Relaxed structures: ZrPtIn5

One point defect at a time was put into ZrPtIn5: In vacancy (11-fold site); In interstitial; C interstitial. The perfect cell has 28 atoms. Its lattice was held, and the atoms relaxed.

A neutral In vacancy (11-fold site) in ZrPtIn5 (P4/mmm), 28-atom cell, relaxed in r2SCAN:
27
Lattice="0 9.2548 0 -9.2548 0 0 4.6274 4.6274 7.2541" pbc="T T T"
Zr -4.627 4.696 0.011
Zr -4.627 9.187 0.011
In -7.11 2.314 0.097
In -2.145 2.314 0.097
In -4.627 2.314 2.031
In -7.045 4.505 2.126
In -2.21 4.505 2.126
In -4.627 6.941 2.121
In 0 6.941 2.125
In -7.045 9.377 2.126
In -2.21 9.377 2.126
Pt -4.627 4.621 3.577
Pt -4.627 9.261 3.577
Pt 0 4.753 3.71
Pt 0 9.129 3.71
In 0 11.569 4.789
In -4.627 11.569 5.087
In -2.319 4.651 5.155
In 2.319 4.651 5.155
In -4.627 6.941 5.159
In -2.319 9.231 5.155
In 2.319 9.231 5.155
In 0 6.941 5.316
Zr -4.627 9.39 7.212
In -2.249 11.569 7.248
In 2.249 11.569 7.248
Zr -4.627 13.747 7.212

A neutral In interstitial in ZrPtIn5 (P4/mmm), 28-atom cell, relaxed in r2SCAN:
{"group": "I4/mmm", "cell": {"a": 9.255, "c": 14.508}, "sites": [["In", "2b", 0, 0, 0.5], ["In", "4d", 0, 0.5, 0.25], ["In", "4e", 0, 0, 0.263], ["In", "16n", 0, 0.2433, 0.1065], ["In", "16n", 0, 0.2707, 0.393], ["Pt", "8h", 0.2474, 0.2474, 0], ["Zr", "8f", 0.25, 0.25, 0.25]]}

A neutral C interstitial in ZrPtIn5 (P4/mmm), 28-atom cell, relaxed in r2SCAN:
29
Lattice="0 9.2548 0 -9.2548 0 0 4.6274 4.6274 7.2541" pbc="T T T"
In -6.963 2.362 0.021
In -2.345 6.999 0.021
Zr 0.043 4.75 0.087
In -7.051 6.911 0.08
Zr -4.901 9.061 0.087
C -3.493 1.214 0.674
In -4.792 2.262 2.139
In 0.028 2.451 2.128
In -2.256 4.735 2.128
In -2.445 9.171 2.139
In -6.985 4.63 2.229
In -4.66 6.955 2.211
In -0.077 6.977 2.229
In -7.007 9.302 2.211
Pt -4.571 4.567 3.52
Pt -0.14 9.391 3.52
Pt -4.776 9.186 3.819
Pt 0.07 4.777 3.874
In -2.353 4.653 5.126
In -2.391 9.271 5.135
In -4.691 11.571 5.135
In -0.055 11.609 5.126
In -4.612 6.85 5.21
In 2.143 9.35 5.21
In 2.381 4.712 5.309
In 0.005 7.088 5.309
In 2.555 7.262 7.237
Zr -0.233 9.498 7.243
Zr -4.464 13.729 7.243
